Relaxed structures: Ba3MgY3Se8

One point defect at a time was put into Ba3MgY3Se8: Mg-on-Se antisite (6-fold site); Y vacancy. The perfect cell has 30 atoms. Its lattice was held, and the atoms relaxed.

A neutral Mg-on-Se antisite (6-fold site) in Ba3MgY3Se8 (R-3m), 30-atom cell, relaxed in r2SCAN:
{"group": "R3m", "cell": {"a": 8.384, "c": 44.792}, "sites": [["Ba", "9b", 0.0019, 0.5009, 0.2503], ["Ba", "9b", 0.1725, 0.3449, 0.0819], ["Mg", "3a", 0, 0, 0.0001], ["Mg", "3a", 0, 0, 0.1287], ["Mg", "3a", 0, 0, 0.5], ["Se", "3a", 0, 0, 0.3667], ["Se", "3a", 0, 0, 0.6306], ["Se", "3a", 0, 0, 0.8709], ["Se", "9b", 0.0048, 0.5024, 0.6318], ["Se", "9b", 0.0055, 0.5028, 0.1329], ["Se", "9b", 0.1681, 0.3362, 0.7003], ["Se", "9b", 0.169, 0.3379, 0.2021], ["Y", "9b", 0.0096, 0.5048, 0.5024], ["Y", "9b", 0.1671, 0.3343, 0.3326]]}

A neutral Mg-on-Se antisite (6-fold site) in Ba3MgY3Se8 (R-3m), 30-atom cell, relaxed in PBEsol:
{"group": "R3m", "cell": {"a": 8.275, "c": 44.237}, "sites": [["Ba", "9b", 0.003, 0.5015, 0.2505], ["Ba", "9b", 0.1723, 0.3445, 0.0815], ["Mg", "3a", 0, 0, 0.1299], ["Mg", "3a", 0, 0, 0.4999], ["Mg", "3a", 0, 0, 0], ["Se", "3a", 0, 0, 0.3673], ["Se", "3a", 0, 0, 0.6307], ["Se", "3a", 0, 0, 0.8717], ["Se", "9b", 0.0036, 0.5018, 0.1322], ["Se", "9b", 0.0037, 0.5018, 0.6316], ["Se", "9b", 0.1678, 0.3356, 0.2017], ["Se", "9b", 0.1678, 0.3356, 0.701], ["Y", "9b", 0.0156, 0.5078, 0.5024], ["Y", "9b", 0.1672, 0.3343, 0.3327]]}

A neutral Y vacancy in Ba3MgY3Se8 (R-3m), 30-atom cell, relaxed in r2SCAN:
{"group": "C2/m", "cell": {"a": 14.521, "b": 8.384, "c": 15.696, "beta": 107.96}, "sites": [["Ba", "4i", 0.2426, 0, 0.2501], ["Ba", "8j", 0.0023, 0.2465, 0.7389], ["Mg", "2a", 0, 0, 0], ["Mg", "2d", 0, 0.5, 0.5], ["Se", "4i", 0.1305, 0, 0.8966], ["Se", "4i", 0.131, 0.5, 0.8922], ["Se", "4i", 0.1313, 0, 0.3946], ["Se", "4i", 0.1356, 0.5, 0.3904], ["Se", "8j", 0.1149, 0.2481, 0.1018], ["Se", "8j", 0.1205, 0.2761, 0.6036], ["Y", "2b", 0, 0.5, 0], ["Y", "4e", 0.25, 0.25, 0], ["Y", "4f", 0.25, 0.25, 0.5]]}

A neutral Y vacancy in Ba3MgY3Se8 (R-3m), 30-atom cell, relaxed in PBEsol:
{"group": "C2/m", "cell": {"a": 14.334, "b": 8.275, "c": 15.5, "beta": 107.95}, "sites": [["Ba", "4i", 0.2428, 0, 0.2509], ["Ba", "8j", 0.0022, 0.2467, 0.7396], ["Mg", "2a", 0, 0, 0], ["Mg", "2d", 0, 0.5, 0.5], ["Se", "4i", 0.1302, 0, 0.3953], ["Se", "4i", 0.1304, 0, 0.8958], ["Se", "4i", 0.1309, 0.5, 0.8915], ["Se", "4i", 0.1357, 0.5, 0.3898], ["Se", "8j", 0.1156, 0.249, 0.1029], ["Se", "8j", 0.1205, 0.2732, 0.604], ["Y", "2b", 0, 0.5, 0], ["Y", "4e", 0.25, 0.25, 0], ["Y", "4f", 0.25, 0.25, 0.5]]}
